Relaxed structures: CrMoB2

In CrMoB2, every Cr atom was replaced by V, Fe or Nb. Each began in the structure of CrMoB2, and the atoms and the lattice relaxed within its symmetry.

CrMoB2 (Amm2), relaxed in mBEEF (VASP):
{"group": "Amm2", "cell": {"a": 2.979, "b": 3.03, "c": 8.147}, "sites": [["B", "2a", 0, 0, 0.436], ["B", "2b", 0.5, 0, 0.5556], ["Cr", "2b", 0.5, 0, 0.8582], ["Mo", "2a", 0, 0, 0.1501]]}

VMoB2 (Amm2), relaxed in mBEEF (VASP):
{"group": "Amm2", "cell": {"a": 3.012, "b": 3.096, "c": 8.207}, "sites": [["B", "2a", 0, 0, 0.4373], ["B", "2b", 0.5, 0, 0.5577], ["Mo", "2a", 0, 0, 0.1499], ["V", "2b", 0.5, 0, 0.8552]]}

FeMoB2 (Amm2), spin-polarized, relaxed in PBEsol (Quantum ESPRESSO):
{"group": "Amm2", "cell": {"a": 2.985, "b": 3.039, "c": 8.038}, "sites": [["B", "2a", 0, 0, 0.4316], ["B", "2b", 0.5, 0, 0.5577], ["Fe", "2b", 0.5, 0, 0.8635], ["Mo", "2a", 0, 0, 0.1472]]}

FeMoB2 (Amm2), spin-polarized, relaxed in mBEEF (VASP):
{"group": "Amm2", "cell": {"a": 2.999, "b": 3.07, "c": 8.018}, "sites": [["B", "2a", 0, 0, 0.4339], ["B", "2b", 0.5, 0, 0.5575], ["Fe", "2b", 0.5, 0, 0.8607], ["Mo", "2a", 0, 0, 0.1479]]}

NbMoB2 (Amm2), relaxed in mBEEF (VASP):
{"group": "Amm2", "cell": {"a": 3.1, "b": 3.218, "c": 8.545}, "sites": [["B", "2a", 0, 0, 0.5591], ["B", "2b", 0.5, 0, 0.4432], ["Mo", "2b", 0.5, 0, 0.1447], ["Nb", "2a", 0, 0, 0.853]]}

NbMoB2 (Amm2), held on the lattice of CrMoB2, relaxed in r2SCAN (VASP):
{"group": "Amm2", "cell": {"a": 3.0, "b": 3.043, "c": 8.187}, "sites": [["B", "2a", 0, 0, 0.5607], ["B", "2b", 0.5, 0, 0.4417], ["Mo", "2b", 0.5, 0, 0.1456], ["Nb", "2a", 0, 0, 0.852]]}

NbMoB2 (Amm2), held on the lattice of CrMoB2, relaxed in PBEsol (Quantum ESPRESSO):
{"group": "Amm2", "cell": {"a": 2.986, "b": 3.026, "c": 8.151}, "sites": [["B", "2a", 0, 0, 0.4415], ["B", "2b", 0.5, 0, 0.561], ["Mo", "2a", 0, 0, 0.1457], ["Nb", "2b", 0.5, 0, 0.8518]]}

NbMoB2 (Amm2), held on the lattice of CrMoB2, relaxed in mBEEF (VASP):
{"group": "Amm2", "cell": {"a": 2.98, "b": 3.031, "c": 8.148}, "sites": [["B", "2a", 0, 0, 0.4422], ["B", "2b", 0.5, 0, 0.5601], ["Mo", "2a", 0, 0, 0.1461], ["Nb", "2b", 0.5, 0, 0.8516]]}
